Relaxed structures: Ba3Sr3As4P2

In Ba3Sr3As4P2, every Ba atom was replaced by Mg or Ca. Each began in the structure of Ba3Sr3As4P2, and the atoms and the lattice relaxed within its symmetry.

Ba3Sr3As4P2 (P-62m), relaxed in PBEsol:
{"group": "P-62m", "cell": {"a": 8.318, "c": 6.305}, "sites": [["As", "4h", "1/3", "2/3", 0.3021], ["Ba", "3f", 0, 0.3552, 0], ["P", "2e", 0, 0, 0.1821], ["Sr", "3g", 0, 0.6977, 0.5]]}

Ba3Sr3As4P2 (P-62m), relaxed in HISS:
{"group": "P-62m", "cell": {"a": 8.394, "c": 6.388}, "sites": [["As", "4h", "1/3", "2/3", 0.3058], ["Ba", "3f", 0, 0.3551, 0], ["P", "2e", 0, 0, 0.1796], ["Sr", "3g", 0, 0.6966, 0.5]]}

Mg3Sr3As4P2 (P-62m), unstable to distortion according to a learned potential, relaxed in PBEsol:
{"group": "P-62m", "cell": {"a": 7.532, "c": 5.949}, "sites": [["As", "4h", "1/3", "2/3", 0.2151], ["Mg", "3f", 0, 0.3301, 0], ["P", "2e", 0, 0, 0.193], ["Sr", "3g", 0, 0.6795, 0.5]]}

Mg3Sr3As4P2 (P-62m), unstable to distortion according to a learned potential, relaxed in HISS:
{"group": "P-62m", "cell": {"a": 7.567, "c": 6.012}, "sites": [["As", "4h", "1/3", "2/3", 0.2084], ["Mg", "3f", 0, 0.3291, 0], ["P", "2e", 0, 0, 0.1892], ["Sr", "3g", 0, 0.6778, 0.5]]}

Ca3Sr3As4P2 (P-62m), relaxed in PBEsol:
{"group": "P-62m", "cell": {"a": 7.974, "c": 5.831}, "sites": [["As", "4h", "1/3", "2/3", 0.268], ["Ca", "3f", 0, 0.343, 0], ["P", "2e", 0, 0, 0.1919], ["Sr", "3g", 0, 0.6912, 0.5]]}

Ca3Sr3As4P2 (P-62m), relaxed in HISS:
{"group": "P-62m", "cell": {"a": 8.024, "c": 5.964}, "sites": [["As", "4h", "1/3", "2/3", 0.2826], ["Ca", "3f", 0, 0.3464, 0], ["P", "2e", 0, 0, 0.1865], ["Sr", "3g", 0, 0.6953, 0.5]]}

Ca3Sr3As4P2 (P-62m), held on the lattice of Ba3Sr3As4P2, relaxed in r2SCAN:
{"group": "P-62m", "cell": {"a": 8.408, "c": 6.426}, "sites": [["As", "4h", "1/3", "2/3", 0.2909], ["Ca", "3f", 0, 0.34, 0], ["P", "2e", 0, 0, 0.1791], ["Sr", "3g", 0, 0.6914, 0.5]]}

Ca3Sr3As4P2 (P-62m), held on the lattice of Ba3Sr3As4P2, relaxed in PBEsol:
{"group": "P-62m", "cell": {"a": 8.309, "c": 6.32}, "sites": [["As", "4h", "1/3", "2/3", 0.2874], ["Ca", "3f", 0, 0.3409, 0], ["P", "2e", 0, 0, 0.1812], ["Sr", "3g", 0, 0.6924, 0.5]]}

Ca3Sr3As4P2 (P-62m), held on the lattice of Ba3Sr3As4P2, relaxed in HISS:
{"group": "P-62m", "cell": {"a": 8.39, "c": 6.395}, "sites": [["As", "4h", "1/3", "2/3", 0.2936], ["Ca", "3f", 0, 0.3399, 0], ["P", "2e", 0, 0, 0.1788], ["Sr", "3g", 0, 0.6918, 0.5]]}
